Crystal record: PtAuSn2 (P-3m1)

This crystal was modelled from PtCuSn2 (P-3m1; itself made from SnCu by substitution) by replacing Cu by Au.

Our DFT code relaxed the cell in PBE, with our DFT code's soft PAW datasets, plane waves to 420 eV, Gaussian smearing of 0.1 eV. A copy was also relaxed with the machine-learned potential PET-OMat-S and optB86b-vdW (VASP).

Computing times, on virtual CPUs of a shared Intel Xeon (Granite Rapids) server
Method | k-points | One run
PBE (our DFT code) | 11×11×7 | 47 s on 1 CPU
optB86b-vdW (VASP) | 11×11×7 | not given
r2SCAN (VASP) | 11×11×7 | not given
PET-OMat-S | n/a | under 1 s on 1 CPU
One run is the wall time to compute the 4-atom cell from scratch, at fixed geometry with those k-points, plus any analysis of its bands, orbitals and charges, which differs between methods.

The density of states is a broadened average over interpolated bands, and can be 20% or more from the value at the Fermi level itself. The Fermi velocity is from interpolated bands, which at times puts it 10 to 20% too low.

The crystal is trigonal (P-3m1). Its primitive cell in POSCAR format:
PtAuSn2
1.0
4.2927 0 0
-2.1464 3.7176 0
0 0 5.567
Au Sn Pt
1 2 1
Direct
0 0 0.5
0.3333 0.6667 0.2283
0.6667 0.3333 0.7717
0 0 0

Formation energy (eV/atom): PBE gives −0.361, PET-OMat-S gives −0.378, optB86b-vdW gives −0.382
Volume per atom (Å³): PBE gives 22.21, PET-OMat-S gives 22.19, optB86b-vdW gives 21.61
Bulk modulus (GPa): PBE gives 94, PET-OMat-S gives 91
Density of states at E_F (states/eV per atom): PBE gives 0.49, optB86b-vdW gives 0.46
Shear modulus (GPa): PBE gives 25, PET-OMat-S gives 21
Debye temperature from elasticity (K): PBE gives 176, PET-OMat-S gives 161
Highest phonon at Γ (cm⁻¹): PBE gives 165, PET-OMat-S gives 171
Mean Fermi velocity (10⁵ m/s): PBE gives 7.2, optB86b-vdW gives 7.4

It has no band gap in PBE.

At 0 K, PBE finds no imaginary vibration at the zone centre.